Relaxed structures: SrNi2As2

In SrNi2As2, every Ni atom was replaced by Ru, Rh or Ir. Each began in the structure of SrNi2As2, and the atoms and the lattice relaxed within its symmetry.

SrNi2As2 (I4/mmm), relaxed in r2SCAN (our DFT code):
{"group": "I4/mmm", "cell": {"a": 4.087, "c": 10.872}, "sites": [["As", "4e", 0, 0, 0.3552], ["Ni", "4d", 0, 0.5, 0.25], ["Sr", "2a", 0, 0, 0]]}

SrNi2As2 (I4/mmm), relaxed in AM05 (VASP) (doubtful: it relaxed to a cell whose proportions differ from the given one's by over 8%):
{"group": "I4/mmm", "cell": {"a": 4.115, "c": 10.12}, "sites": [["As", "4e", 0, 0, 0.362], ["Ni", "4d", 0, 0.5, 0.25], ["Sr", "2a", 0, 0, 0]]}

SrNi2As2 (I4/mmm), relaxed in vdW-DF3-opt1 (Quantum ESPRESSO):
{"group": "I4/mmm", "cell": {"a": 4.136, "c": 10.205}, "sites": [["As", "4e", 0, 0, 0.3617], ["Ni", "4d", 0, 0.5, 0.25], ["Sr", "2a", 0, 0, 0]]}

SrNi2As2 (I4/mmm), relaxed in TPSS (VASP):
{"group": "I4/mmm", "cell": {"a": 4.12, "c": 10.607}, "sites": [["As", "4e", 0, 0, 0.3582], ["Ni", "4d", 0, 0.5, 0.25], ["Sr", "2a", 0, 0, 0]]}

SrRu2As2 (I4/mmm), relaxed in r2SCAN (our DFT code):
{"group": "I4/mmm", "cell": {"a": 4.168, "c": 11.43}, "sites": [["As", "4e", 0, 0, 0.3565], ["Ru", "4d", 0, 0.5, 0.25], ["Sr", "2a", 0, 0, 0]]}

SrRu2As2 (I4/mmm), relaxed in AM05 (VASP):
{"group": "I4/mmm", "cell": {"a": 4.16, "c": 11.027}, "sites": [["As", "4e", 0, 0, 0.36], ["Ru", "4d", 0, 0.5, 0.25], ["Sr", "2a", 0, 0, 0]]}

SrRu2As2 (I4/mmm), relaxed in TPSS (VASP):
{"group": "I4/mmm", "cell": {"a": 4.183, "c": 11.298}, "sites": [["As", "4e", 0, 0, 0.3594], ["Ru", "4d", 0, 0.5, 0.25], ["Sr", "2a", 0, 0, 0]]}

SrRu2As2 (I4/mmm), relaxed in HSE06 (our DFT code):
{"group": "I4/mmm", "cell": {"a": 4.173, "c": 11.19}, "sites": [["As", "4e", 0, 0, 0.3559], ["Ru", "4d", 0, 0.5, 0.25], ["Sr", "2a", 0, 0, 0]]}

SrRh2As2 (I4/mmm), relaxed in AM05 (VASP):
{"group": "I4/mmm", "cell": {"a": 4.015, "c": 11.986}, "sites": [["As", "4e", 0, 0, 0.3654], ["Rh", "4d", 0, 0.5, 0.25], ["Sr", "2a", 0, 0, 0]]}

SrRh2As2 (I4/mmm), relaxed in vdW-DF3-opt1 (Quantum ESPRESSO):
{"group": "I4/mmm", "cell": {"a": 4.048, "c": 11.94}, "sites": [["As", "4e", 0, 0, 0.3669], ["Rh", "4d", 0, 0.5, 0.25], ["Sr", "2a", 0, 0, 0]]}

SrRh2As2 (I4/mmm), relaxed in TPSS (VASP):
{"group": "I4/mmm", "cell": {"a": 4.039, "c": 12.192}, "sites": [["As", "4e", 0, 0, 0.3657], ["Rh", "4d", 0, 0.5, 0.25], ["Sr", "2a", 0, 0, 0]]}

SrIr2As2 (I4/mmm), relaxed in AM05 (VASP):
{"group": "I4/mmm", "cell": {"a": 4.032, "c": 12.091}, "sites": [["As", "4e", 0, 0, 0.366], ["Ir", "4d", 0, 0.5, 0.25], ["Sr", "2a", 0, 0, 0]]}

SrIr2As2 (I4/mmm), relaxed in TPSS (VASP):
{"group": "I4/mmm", "cell": {"a": 4.059, "c": 12.26}, "sites": [["As", "4e", 0, 0, 0.3657], ["Ir", "4d", 0, 0.5, 0.25], ["Sr", "2a", 0, 0, 0]]}

SrIr2As2 (I4/mmm), held on the lattice of SrNi2As2, relaxed in r2SCAN (our DFT code):
{"group": "I4/mmm", "cell": {"a": 4.088, "c": 10.869}, "sites": [["As", "4e", 0, 0, 0.3727], ["Ir", "4d", 0, 0.5, 0.25], ["Sr", "2a", 0, 0, 0]]}

SrIr2As2 (I4/mmm), held on the lattice of SrNi2As2, relaxed in PBEsol (our DFT code):
{"group": "I4/mmm", "cell": {"a": 4.11, "c": 10.139}, "sites": [["As", "4e", 0, 0, 0.3792], ["Ir", "4d", 0, 0.5, 0.25], ["Sr", "2a", 0, 0, 0]]}

SrIr2As2 (I4/mmm), held on the lattice of SrNi2As2, relaxed in AM05 (VASP) (doubtful: it relaxed to a cell whose proportions differ from the given one's by over 8%):
{"group": "I4/mmm", "cell": {"a": 4.115, "c": 10.121}, "sites": [["As", "4e", 0, 0, 0.3791], ["Ir", "4d", 0, 0.5, 0.25], ["Sr", "2a", 0, 0, 0]]}

SrIr2As2 (I4/mmm), held on the lattice of SrNi2As2, relaxed in TPSS (VASP):
{"group": "I4/mmm", "cell": {"a": 4.12, "c": 10.607}, "sites": [["As", "4e", 0, 0, 0.3762], ["Ir", "4d", 0, 0.5, 0.25], ["Sr", "2a", 0, 0, 0]]}

SrIr2As2 (I4/mmm), held on the lattice of SrNi2As2, relaxed in HSE06 (our DFT code) (doubtful: it relaxed to a cell whose proportions differ from the given one's by over 8%):
{"group": "I4/mmm", "cell": {"a": 4.162, "c": 10.059}, "sites": [["As", "4e", 0, 0, 0.3792], ["Ir", "4d", 0, 0.5, 0.25], ["Sr", "2a", 0, 0, 0]]}
